Orthorhombic ZrIrSi2 from first principles

This crystal was modelled from TiIrSi2 (Pmc21; itself made from TiSi by substitution) by replacing Ti by Zr.

Quantum ESPRESSO relaxed the cell in PBEsol, with GBRV 1.5 ultrasoft PBEsol pseudopotentials, cutoffs of 50 Ry for the orbitals and 400 Ry for the density, and Gaussian smearing of 0.1 eV.

Computing times, on virtual CPUs of a shared Intel Xeon server
Method | k-points | One run
PBEsol (Quantum ESPRESSO) | 10×8×6 | 1.8 min on 8 CPUs
One run is the wall time to compute the 8-atom cell from scratch, at fixed geometry with those k-points, plus any analysis of its bands, orbitals and charges, which differs between methods.

An atom moved by 0.9 Å as the cell relaxed, so its bonds may not be those that it was built with. The cell's proportions changed by 25% as it relaxed. A machine-learned potential finds that this structure, once disturbed, distorts and gains at least 117 meV per atom. The density of states is a broadened average over interpolated bands, and can be 20% or more from the value at the Fermi level itself. A review of the runs doubts the density of states, as the average over energy may be far from the value at the Fermi level itself, and can even change the other way.

The crystal is orthorhombic (Pmc21). Its primitive cell in fractional coordinates:
a, b, c = 4.46, 4.847, 5.847 Å; α, β, γ = 90°, 90°, 90°
Si 0 0.4871 0.4216
Si 0.5 0.7517 0.4864
Si 0.5 0.2483 0.9864
Si 0 0.5129 0.9216
Zr 0 0.0246 0.6903
Zr 0 0.9754 0.1903
Ir 0.5 0.2551 0.4017
Ir 0.5 0.7449 0.9017

Formation energy (eV/atom): PBEsol gives −0.621
Volume per atom (Å³): PBEsol gives 15.80
Density of states at E_F (states/eV per atom): PBEsol gives 0.50

It has no band gap in PBEsol, and the states at the Fermi level are mainly Zr d and Ir d. The machine-learned potential MACE-MPA-0 has no result, as it relaxes the crystal to another structure.